Magnetic moments of NiZnMn4O8 (C2/m)

The starting structure is that of VMn5O8 (C2/m), with V replaced by Ni, and the Mn on one of its sites replaced by Zn.

Method
VASP relaxed the atoms and the lattice in PBE+U, with PBE PAW potentials (O, Mn_pv, Ni_pv, Zn), a 520 eV cutoff, Gaussian smearing of 0.05 eV, U = 3.9 eV on Mn d, U = 6.2 eV on Ni d and 4×4×5 k-points along the computed cell's own vectors. r2SCAN was run once at that geometry, with no U, from the same starting spins. The spins are collinear and spin–orbit coupling is left out, so no moment has an orbital part. An atom's moment is the part within a sphere round it, so the atoms' moments needn't add up to the cell's. In a test, such moments on V to Ni lay typically 0.2 to 0.4 μB from measured ordered moments. In a test, a search of spin orders like the one below ended with antiparallel spins for three in four known antiferromagnets, and with parallel ones for seven in eight ferromagnets.

Computing times, on virtual CPUs of a shared server
Method | k-points | Work | Runs | Total CPU time
PBE+U (VASP) | 4×4×5 | 1 cell of 28 atoms, relaxed | 16 | 39 h
r2SCAN (VASP) | 4×4×5 | 1 cell of 28 atoms, fixed geometry | 1 | 4.3 h
A total includes any relaxation, mostly from another method's geometry, and further runs for band edges, spin states, other properties or references, whose cells and meshes can differ.

A machine-learned potential finds that the relaxed structure, once disturbed, distorts and gains about 25 meV per atom or more. The PBE+U formation energy is against the pure elements, each relaxed by the same method but with no U on Mn or Ni. It includes the fitted corrections of Wang et al. (2021) that the Materials Project uses: −0.687 eV for each O, −1.668 eV for each Mn and −2.541 eV for each Ni. In a test on known compounds, such values lay typically 0.05 eV per atom from measured enthalpies, and over 0.18 in one case of ten. It doesn't show whether the crystal is stable against other compounds.

Results
Net spin moment of the 28-atom cell: PBE+U gives 4.00 μB, r2SCAN gives 4.00 μB
Formation energy: PBE+U gives −1.726 eV/atom
Volume: PBE+U gives 11.43 Å³ per atom

In PBE+U the state given has antiparallel spins that don't cancel, and a gap at the computed k-points. Its spins started with sizes of 5 μB on Mn and 1 μB on Ni. The crystal was first relaxed from a start with parallel spins, and two other patterns of signs were then tried at that geometry. The lower lay 18 meV per atom of Mn or Ni below the first state, so it was relaxed in its turn and is the one given. The first had parallel spins, with a net moment of 36.00 μB for this cell. An order that wasn't tried may lie lower. The relaxation kept the symmetry of the atoms and their starting spins. Any distortions of under 0.02 Å were then averaged out.

Structure
The crystal is monoclinic (C2/m). Its 28-atom cell in fractional coordinates:
a, b, c = 10.534, 10.534, 5.146 Å; α, β, γ = 100.05°, 100.05°, 34.74°
O 0.9341 0.4197 0.5868
O 0.4197 0.9341 0.5868
O 0.0659 0.5803 0.4132
O 0.5803 0.0659 0.4132
O 0.7783 0.3329 0.8838
O 0.3329 0.7783 0.8838
O 0.2217 0.6671 0.1162
O 0.6671 0.2217 0.1162
O 0.4235 0.4235 0.6285
O 0.5765 0.5765 0.3715
O 0.9471 0.9471 0.6599
O 0.0529 0.0529 0.3401
O 0.1722 0.1722 0.1148
O 0.8278 0.8278 0.8852
O 0.6841 0.6841 0.0718
O 0.3159 0.3159 0.9282
Mn 0.6382 0.6382 0.7191
Mn 0.3618 0.3618 0.2809
Mn 0.3772 0.8872 0.2348
Mn 0.8872 0.3772 0.2348
Mn 0.6228 0.1128 0.7652
Mn 0.1128 0.6228 0.7652
Mn 0 0 0
Mn 0.5 0.5 0
Ni 0.2156 0.2156 0.793
Ni 0.7844 0.7844 0.207
Zn 0.231 0.769 0.5
Zn 0.769 0.231 0.5

Spin moments in μB, in the same order of atoms:
PBE+U: 0.07 0.07 0.07 0.07 −0.01 −0.01 −0.01 −0.01 0.04 0.04 −0.08 −0.08 0.07 0.07 −0.07 −0.07 3.86 3.86 −3.86 −3.86 −3.86 −3.86 3.93 3.84 1.81 1.81 0.00 0.00
r2SCAN: 0.11 0.11 0.11 0.11 0.02 0.02 0.02 0.02 0.04 0.04 −0.06 −0.06 0.05 0.05 −0.04 −0.04 3.71 3.71 −3.72 −3.72 −3.72 −3.72 3.80 3.68 1.69 1.69 0.00 0.00